Relaxed structures: Nb6NiCu

Films of Nb6NiCu with (100) faces were cut to different thicknesses. Each has the bulk's composition, and bare surfaces. Indices refer to the conventional cell of the ordered crystal (I4/mmm). On the tetragonal axes of the simpler crystal in which Ni and Cu aren't told apart, (100) is of the type {110}. The in-plane lattice was held at the bulk's, and all atoms relaxed.

Nb6NiCu (I4/mmm), relaxed in r2SCAN+rVV10:
{"group": "I4/mmm", "cell": {"a": 4.652, "c": 11.954}, "sites": [["Cu", "2b", 0, 0, 0.5], ["Nb", "4e", 0, 0, 0.2509], ["Nb", "8g", 0, 0.5, 0.1204], ["Ni", "2a", 0, 0, 0]]}

The (100) surface of Nb6NiCu (I4/mmm), 4.6 Å film, relaxed in r2SCAN:
16
Lattice="4.665 0 0 0 11.9961 0 0 0 15.3166" pbc="T T F"
Cu 2.333 0 6.477
Nb 0 1.551 6.52
Nb 0 10.445 6.52
Nb 2.333 3.022 6.568
Nb 0 4.54 6.638
Nb 0 7.456 6.638
Nb 2.333 8.974 6.568
Ni 2.333 5.998 6.86
Ni 0 0 8.456
Nb 2.333 1.458 8.678
Nb 0 2.976 8.749
Nb 0 9.02 8.749
Nb 2.333 10.538 8.678
Nb 2.333 4.447 8.797
Cu 0 5.998 8.84
Nb 2.333 7.549 8.797

The (100) surface of Nb6NiCu (I4/mmm), 4.6 Å film, relaxed in PBEsol:
16
Lattice="4.6333 0 0 0 11.8735 0 0 0 15.3166" pbc="T T F"
Cu 2.317 0 6.455
Nb 0 1.517 6.539
Nb 0 10.356 6.539
Nb 2.317 2.987 6.572
Nb 0 4.501 6.642
Nb 0 7.372 6.642
Nb 2.317 8.887 6.572
Ni 2.317 5.937 6.81
Ni 0 0 8.507
Nb 2.317 1.436 8.674
Nb 0 2.95 8.744
Nb 0 8.923 8.744
Nb 2.317 10.438 8.674
Nb 2.317 4.42 8.778
Nb 2.317 7.454 8.778
Cu 0 5.937 8.862

The (100) surface of Nb6NiCu (I4/mmm), 4.6 Å film, relaxed in r2SCAN+rVV10:
16
Lattice="4.6524 0 0 0 11.9542 0 0 0 15.3166" pbc="T T F"
Cu 2.326 0 6.484
Nb 0 1.54 6.515
Nb 0 10.414 6.515
Nb 2.326 3.011 6.567
Nb 0 4.527 6.629
Nb 0 7.428 6.629
Nb 2.326 8.943 6.567
Ni 2.326 5.977 6.853
Ni 0 0 8.463
Nb 2.326 1.451 8.687
Nb 0 2.966 8.749
Nb 0 8.988 8.749
Nb 2.326 10.504 8.687
Nb 2.326 4.437 8.801
Cu 0 5.977 8.833
Nb 2.326 7.517 8.801

The (100) surface of Nb6NiCu (I4/mmm), 6.9 Å film, relaxed in r2SCAN:
24
Lattice="4.665 0 0 0 11.9961 0 0 0 17.6333" pbc="T T F"
Cu 2.333 0 6.491
Nb 2.333 2.972 6.484
Nb 2.333 9.024 6.484
Nb 0 1.485 6.576
Nb 0 4.493 6.577
Nb 0 7.503 6.577
Nb 0 10.511 6.576
Ni 2.333 5.998 6.785
Ni 0 0 8.817
Nb 2.333 1.417 8.817
Nb 0 2.986 8.817
Nb 2.333 4.505 8.817
Cu 0 5.998 8.817
Nb 2.333 7.491 8.817
Nb 0 9.01 8.817
Nb 2.333 10.579 8.817
Ni 2.333 5.998 10.849
Cu 2.333 0 11.142
Nb 0 1.485 11.057
Nb 2.333 2.972 11.149
Nb 0 4.493 11.056
Nb 0 7.503 11.056
Nb 2.333 9.024 11.149
Nb 0 10.511 11.057

The (100) surface of Nb6NiCu (I4/mmm), 6.9 Å film, relaxed in PBEsol:
24
Lattice="4.6333 0 0 0 11.8735 0 0 0 17.6333" pbc="T T F"
Cu 2.317 0 6.497
Nb 2.317 2.946 6.512
Nb 2.317 8.927 6.512
Nb 0 1.469 6.588
Nb 0 4.455 6.582
Nb 0 7.419 6.582
Nb 0 10.405 6.588
Ni 2.317 5.937 6.775
Ni 0 0 8.817
Nb 2.317 1.404 8.817
Nb 0 2.961 8.817
Nb 2.317 4.459 8.817
Cu 0 5.937 8.817
Nb 2.317 7.414 8.817
Nb 0 8.913 8.817
Nb 2.317 10.469 8.817
Ni 2.317 5.937 10.859
Nb 0 1.469 11.045
Nb 0 10.405 11.045
Cu 2.317 0 11.136
Nb 2.317 2.946 11.121
Nb 0 4.455 11.052
Nb 0 7.419 11.052
Nb 2.317 8.927 11.121

The (100) surface of Nb6NiCu (I4/mmm), 6.9 Å film, relaxed in r2SCAN+rVV10:
24
Lattice="4.6524 0 0 0 11.9542 0 0 0 17.6333" pbc="T T F"
Cu 2.326 0 6.494
Nb 2.326 2.962 6.483
Nb 2.326 8.992 6.483
Nb 0 1.477 6.576
Nb 0 4.482 6.577
Nb 0 7.472 6.577
Nb 0 10.477 6.576
Ni 2.326 5.977 6.784
Ni 0 0 8.817
Nb 2.326 1.409 8.817
Nb 0 2.976 8.817
Nb 2.326 4.491 8.817
Cu 0 5.977 8.817
Nb 2.326 7.463 8.817
Nb 0 8.978 8.817
Nb 2.326 10.545 8.817
Ni 2.326 5.977 10.849
Cu 2.326 0 11.139
Nb 0 1.477 11.057
Nb 2.326 2.962 11.15
Nb 0 4.482 11.056
Nb 0 7.472 11.056
Nb 2.326 8.992 11.15
Nb 0 10.477 11.057

The (100) surface of Nb6NiCu (I4/mmm), 9.3 Å film, relaxed in r2SCAN:
32
Lattice="4.665 0 0 0 11.9961 0 0 0 19.9499" pbc="T T F"
Cu 2.333 0 6.441
Nb 2.333 2.963 6.471
Nb 2.333 9.033 6.471
Nb 0 1.452 6.616
Nb 0 4.497 6.587
Nb 0 7.499 6.587
Nb 0 10.544 6.616
Ni 2.333 5.998 6.727
Nb 2.333 1.43 8.756
Nb 0 2.999 8.816
Nb 2.333 4.519 8.76
Nb 2.333 7.477 8.76
Nb 0 8.997 8.816
Nb 2.333 10.566 8.756
Cu 0 5.998 8.913
Ni 0 0 9.063
Ni 2.333 5.998 10.887
Cu 2.333 0 11.037
Nb 2.333 2.999 11.134
Nb 2.333 8.998 11.134
Nb 0 1.479 11.19
Nb 0 4.568 11.194
Nb 0 7.428 11.194
Nb 0 10.517 11.19
Ni 0 0 13.223
Nb 2.333 4.546 13.334
Nb 2.333 7.45 13.334
Nb 2.333 1.501 13.363
Nb 2.333 10.495 13.363
Nb 0 3.035 13.479
Cu 0 5.998 13.509
Nb 0 8.961 13.479

The (100) surface of Nb6NiCu (I4/mmm), 9.3 Å film, relaxed in PBEsol:
32
Lattice="4.6333 0 0 0 11.8735 0 0 0 19.9499" pbc="T T F"
Cu 2.317 0 6.458
Nb 2.317 2.941 6.503
Nb 2.317 8.932 6.503
Nb 0 1.441 6.636
Nb 0 4.458 6.605
Nb 0 7.415 6.605
Nb 0 10.432 6.636
Ni 2.317 5.937 6.73
Nb 2.317 1.419 8.764
Nb 0 2.973 8.826
Nb 2.317 4.475 8.777
Nb 2.317 7.399 8.777
Nb 0 8.9 8.826
Nb 2.317 10.454 8.764
Cu 0 5.937 8.914
Ni 0 0 9.041
Ni 2.317 5.937 10.909
Cu 2.317 0 11.036
Nb 2.317 2.964 11.124
Nb 2.317 8.91 11.124
Nb 0 1.462 11.173
Nb 0 4.518 11.186
Nb 0 7.356 11.186
Nb 0 10.411 11.173
Ni 0 0 13.22
Nb 2.317 1.478 13.345
Nb 2.317 4.496 13.314
Nb 2.317 7.378 13.314
Nb 2.317 10.395 13.345
Nb 0 2.996 13.447
Nb 0 8.878 13.447
Cu 0 5.937 13.492

The (100) surface of Nb6NiCu (I4/mmm), 9.3 Å film, relaxed in r2SCAN+rVV10:
32
Lattice="4.6524 0 0 0 11.9542 0 0 0 19.9499" pbc="T T F"
Cu 2.326 0 6.45
Nb 2.326 2.954 6.473
Nb 2.326 9.001 6.473
Nb 0 1.445 6.617
Nb 0 4.486 6.587
Nb 0 7.469 6.587
Nb 0 10.509 6.617
Ni 2.326 5.977 6.731
Nb 2.326 1.424 8.763
Nb 0 2.99 8.818
Nb 2.326 4.505 8.767
Nb 2.326 7.449 8.767
Nb 0 8.965 8.818
Nb 2.326 10.531 8.763
Cu 0 5.977 8.908
Ni 0 0 9.056
Ni 2.326 5.977 10.894
Cu 2.326 0 11.042
Nb 2.326 2.988 11.132
Nb 2.326 8.967 11.132
Nb 0 1.472 11.183
Nb 0 4.553 11.187
Nb 0 7.401 11.187
Nb 0 10.482 11.183
Ni 0 0 13.218
Nb 2.326 4.532 13.333
Nb 2.326 7.422 13.333
Nb 2.326 1.492 13.362
Nb 2.326 10.463 13.362
Nb 0 3.024 13.477
Cu 0 5.977 13.5
Nb 0 8.931 13.477

The (100) surface of Nb6NiCu (I4/mmm), 11.6 Å film, relaxed in r2SCAN:
40
Lattice="4.665 0 0 0 11.9961 0 0 0 22.2665" pbc="T T F"
Cu 2.333 0 6.449
Nb 2.333 2.978 6.481
Nb 2.333 9.018 6.481
Nb 0 1.477 6.59
Nb 0 4.501 6.555
Nb 0 7.495 6.555
Nb 0 10.519 6.59
Ni 2.333 5.998 6.766
Nb 2.333 1.429 8.776
Nb 0 3 8.794
Nb 2.333 4.525 8.813
Cu 0 5.998 8.806
Nb 2.333 7.471 8.813
Nb 0 8.996 8.794
Nb 2.333 10.567 8.776
Ni 0 0 8.905
Cu 2.333 0 11.133
Nb 0 1.447 11.133
Nb 2.333 2.979 11.133
Nb 0 4.547 11.133
Ni 2.333 5.998 11.133
Nb 0 7.449 11.133
Nb 2.333 9.017 11.133
Nb 0 10.549 11.133
Ni 0 0 13.361
Nb 2.333 1.429 13.49
Nb 0 3 13.473
Nb 2.333 4.525 13.453
Cu 0 5.998 13.461
Nb 2.333 7.471 13.453
Nb 0 8.996 13.473
Nb 2.333 10.567 13.49
Ni 2.333 5.998 15.501
Nb 0 1.477 15.676
Nb 0 4.501 15.712
Nb 0 7.495 15.712
Nb 0 10.519 15.676
Cu 2.333 0 15.817
Nb 2.333 2.978 15.785
Nb 2.333 9.018 15.785

The (100) surface of Nb6NiCu (I4/mmm), 11.6 Å film, relaxed in PBEsol:
40
Lattice="4.6333 0 0 0 11.8735 0 0 0 22.2665" pbc="T T F"
Cu 2.317 0 6.469
Nb 2.317 2.953 6.519
Nb 2.317 8.921 6.519
Nb 0 1.463 6.616
Nb 0 4.462 6.579
Nb 0 7.411 6.579
Nb 0 10.41 6.616
Ni 2.317 5.937 6.774
Nb 2.317 1.416 8.789
Nb 0 2.972 8.811
Nb 2.317 4.479 8.832
Cu 0 5.937 8.825
Nb 2.317 7.394 8.832
Nb 0 8.902 8.811
Nb 2.317 10.458 8.789
Ni 0 0 8.898
Cu 2.317 0 11.133
Nb 0 1.43 11.133
Nb 2.317 2.943 11.133
Nb 0 4.497 11.133
Ni 2.317 5.937 11.133
Nb 0 7.377 11.133
Nb 2.317 8.93 11.133
Nb 0 10.443 11.133
Ni 0 0 13.368
Nb 2.317 4.479 13.435
Cu 0 5.937 13.442
Nb 2.317 7.394 13.435
Nb 2.317 1.416 13.477
Nb 0 2.972 13.456
Nb 0 8.902 13.456
Nb 2.317 10.458 13.477
Ni 2.317 5.937 15.493
Nb 0 1.463 15.651
Nb 2.317 2.953 15.748
Nb 0 4.462 15.687
Nb 0 7.411 15.687
Nb 2.317 8.921 15.748
Nb 0 10.41 15.651
Cu 2.317 0 15.798

The (100) surface of Nb6NiCu (I4/mmm), 11.6 Å film, relaxed in r2SCAN+rVV10:
40
Lattice="4.6524 0 0 0 11.9542 0 0 0 22.2665" pbc="T T F"
Cu 2.326 0 6.46
Nb 2.326 2.969 6.484
Nb 2.326 8.985 6.484
Nb 0 1.469 6.595
Nb 0 4.49 6.559
Nb 0 7.464 6.559
Nb 0 10.485 6.595
Ni 2.326 5.977 6.77
Nb 2.326 1.422 8.783
Nb 0 2.99 8.798
Nb 2.326 4.512 8.82
Cu 0 5.977 8.811
Nb 2.326 7.442 8.82
Nb 0 8.965 8.798
Nb 2.326 10.532 8.783
Ni 0 0 8.907
Cu 2.326 0 11.133
Nb 0 1.44 11.133
Nb 2.326 2.969 11.133
Nb 0 4.533 11.133
Ni 2.326 5.977 11.133
Nb 0 7.421 11.133
Nb 2.326 8.985 11.133
Nb 0 10.514 11.133
Ni 0 0 13.359
Nb 2.326 4.512 13.446
Nb 2.326 7.442 13.446
Nb 2.326 1.422 13.483
Nb 0 2.99 13.469
Cu 0 5.977 13.456
Nb 0 8.965 13.469
Nb 2.326 10.532 13.483
Ni 2.326 5.977 15.497
Nb 0 1.469 15.671
Nb 0 4.49 15.708
Nb 0 7.464 15.708
Nb 0 10.485 15.671
Cu 2.326 0 15.807
Nb 2.326 2.969 15.783
Nb 2.326 8.985 15.783
